Computed properties of AgBiTa4O12 (P-1)

This crystal was built from AgBiV4O12 (P-1; itself made from MgV2O6 by substitution) by replacing V by Ta.

Method
VASP relaxed the cell in PBE, with PBE PAW potentials (O, Ag, Ta_pv, Bi_d), a 520 eV cutoff, Gaussian smearing of 0.02 eV. That geometry also served for the hybrid HSE03 (VASP). A copy was also relaxed with the machine-learned potential SevenNet-0.

Computing times, on virtual CPUs of a shared server
Method | k-points | One run
PBE (VASP) | 4×3×3 | not given
r2SCAN (GPAW) | 4×3×3 | 38 min on 8 CPUs
HSE03 (VASP) | 2×2×2 | not given
SevenNet-0 | n/a | under 1 s on 1 CPU
One run is the wall time to compute the 18-atom cell from scratch, at fixed geometry with those k-points, plus any analysis of its bands, orbitals and charges, which differs between methods.

Spin-orbit coupling is left out of the properties listed below, though the crystal holds Bi.

Properties
Property | Method and value
Band gap (eV) | PBE gives 2.55, HSE03 gives 3.67
Formation energy (eV/atom) | PBE gives −2.323
Volume per atom (Å³) | PBE gives 17.23, SevenNet-0 gives 18.56
Bulk modulus (GPa) | SevenNet-0 gives 42

In PBE the gap is nearly direct; the valence edge is mainly Ag d and O p. Local-orbital PBE+U in the program SIESTA has no result, as its relaxation didn't settle in 14 steps.

Stability
At 0 K, SevenNet-0 finds no imaginary vibration in a supercell of 36 atoms.

Structure
The crystal is triclinic (P-1). Its primitive cell in POSCAR format:
AgBiTa4O12
1.0
-1.9504 0.0577 -5.3519
0.0012 7.5043 1.5911
7.7125 -0.0192 0.0139
O Ta Ag Bi
12 4 1 1
Direct
0.4947 0.8947 0.1231
0.4553 0.0876 0.3645
0.1594 0.2502 0.0305
0.2901 0.6248 0.3514
0.8415 0.7638 0.452
0.7109 0.3682 0.209
0.5447 0.9124 0.6355
0.5053 0.1053 0.8769
0.1585 0.2362 0.548
0.2891 0.6318 0.791
0.8406 0.7498 0.9695
0.7099 0.3752 0.6486
0.5317 0.8258 0.383
0.4541 0.1741 0.1142
0.5459 0.8259 0.8858
0.4683 0.1742 0.617
0 0.5 0
0 0.5 0.5